Na2SrCoO4 (I-4)

The starting structure is a calculated one from the Alexandria database (agm004764969).

How was it computed?
r2SCAN: meta-GGA DFT (our DFT code), gave the structure
HSE06: hybrid DFT (our DFT code), relaxed for itself
PBEsol: plane-wave DFT (our DFT code), relaxed for itself

Computing times, on virtual CPUs of a shared AMD EPYC server
Method | k-points | One run
r2SCAN (our DFT code) | 6×6×6 | 89 s on 1 CPU
r2SCAN (GPAW) | 6×6×6 | not given
PBEsol (our DFT code) | 6×6×6 | 49 s on 1 CPU
r2SCAN+rVV10 (our DFT code) | 6×6×6 | 52 s on 1 CPU
HSE06 (our DFT code) | 3×3×3 | 74 s on 1 CPU
HISS (our DFT code) | 3×3×3 | 73 s on 1 CPU
One run is the wall time to compute the 8-atom cell from scratch, at fixed geometry with those k-points, plus any analysis of its bands, orbitals and charges, which differs between methods. Semilocal runs correct the energies, forces and stresses of HSE06 (our DFT code) for a coarse k-mesh, and a single run's time leaves them out.

The HSE06 k-mesh is coarse, which can put its gap about 0.05 eV off. Bulk Na2SrCoO4 was computed with parallel spins. At its relaxed geometry under PBEsol, the lower of two antiparallel starts ends within 15 meV per magnetic atom, so the true order is left open.

Where are the atoms?
The crystal is tetragonal (I-4). Its primitive cell in POSCAR format:
Na2SrCoO4
1.0
-2.8378 2.8378 3.2902
2.8378 -2.8378 3.2902
2.8378 2.8378 -3.2902
O Na Co Sr
4 2 1 1
Direct
0.48 0.0099 0.0631
0.583 0.52 0.5299
0.9468 0.417 0.9369
0.9901 0.0532 0.4701
0 0 0
0.25 0.75 0.5
0.75 0.25 0.5
0.5 0.5 0

Na has 4 O at 2.28 to 2.37 Å; Sr has 8 O at 2.56 to 2.68 Å; Co has 4 O at 1.77 Å.

What does the calculation predict?
Property | r2SCAN | HSE06 | PBEsol
Band gap (eV) | 0.60 | 2.39 | 0.10
Formation energy (eV/atom) | −1.838 | −1.671 | −1.663
Spin moment per atom (μB) | 0.38 | 0.38 | 0.38
Volume per atom (Å³) | 13.25 | 13.52 | 13.09
Bulk modulus (GPa) | n/a | n/a | 74
Harmonic-mean electron mass (m_e) | 1.962 | n/a | n/a

In r2SCAN the valence edge is mainly O p; the conduction edge is mainly Co d. PBEsol+DMFT in the program w2dynamics has no result, as its self-consistent loop didn't settle.

What is known of its stability?
At 0 K, PBEsol finds no imaginary vibration at the zone centre.